Orthorhombic In5Al3PSb7 from first principles

This crystal was built from Ga5Al3AsSb7 (Pmm2; itself made from GaSb by substitution) by replacing As by P, then replacing Ga by In.

VASP relaxed the cell in r2SCAN, with PBE PAW potentials (Al, P, In_d, Sb), a 520 eV cutoff, Gaussian smearing of 0.1 eV. That geometry also served for the hybrid HSE06 (VASP). A copy was also relaxed with PBEsol (VASP).

Computing times, on virtual CPUs of a shared Intel Xeon server
Method | k-points | One run
r2SCAN (VASP) | 6×3×2 | 4.7 min on 4 CPUs
PBEsol (VASP) | 6×3×2 | 5.8 min on 2 CPUs
r2SCAN+rVV10 (VASP) | 6×3×2 | 13 min on 2 CPUs
HLE17 (VASP) | 6×3×2 | 7 min on 4 CPUs
HSEsol (VASP) | 4×2×1 | 5 min on 16 CPUs
HSE06 (VASP) | 10×4×4 | 1.8 h on 16 CPUs
One run is the wall time to compute the 16-atom cell from scratch, at fixed geometry with those k-points, plus any analysis of its bands, orbitals and charges, which differs between methods. HSE06 (VASP) takes its exact exchange from every second k-point along each axis.

Spin-orbit coupling is left out of the properties listed below, though the crystal holds Sb. The formation energy's elemental references include orthorhombic P.

The crystal is orthorhombic, Pmm2 (No. 25), with a = 4.464 Å, b = 8.968 Å, c = 12.643 Å. Its sites are Al 1d (1/2, 1/2, 0.2437), 1d (1/2, 1/2, 0.7507), 1c (1/2, 0, 0.7678); In 2g (0, 0.235, 0.9863), 2g (0, 0.253, 0.5072), 1c (1/2, 0, 0.2491); P 1a (0, 0, 0.8642); Sb 2h (1/2, 0.254, 0.1209), 1b (0, 1/2, 0.3663), 2h (1/2, 0.246, 0.6424), 1b (0, 1/2, 0.8650), 1a (0, 0, 0.3798).

Property | r2SCAN | HSE06 | PBEsol
Band gap (eV) | 0.39 | 0.61 | 0.03
Formation energy (eV/atom) | −0.242 | n/a | −0.085
Volume per atom (Å³) | 31.63 | n/a | 31.24
Harmonic-mean electron mass (m_e) | 0.062 | n/a | n/a

In r2SCAN the valence edge is mainly Sb p; the conduction edge is mainly Sb s, Al s and In s.

At 0 K, the machine-learned potential PET-OMAD-S finds no imaginary vibration in a supercell of 32 atoms.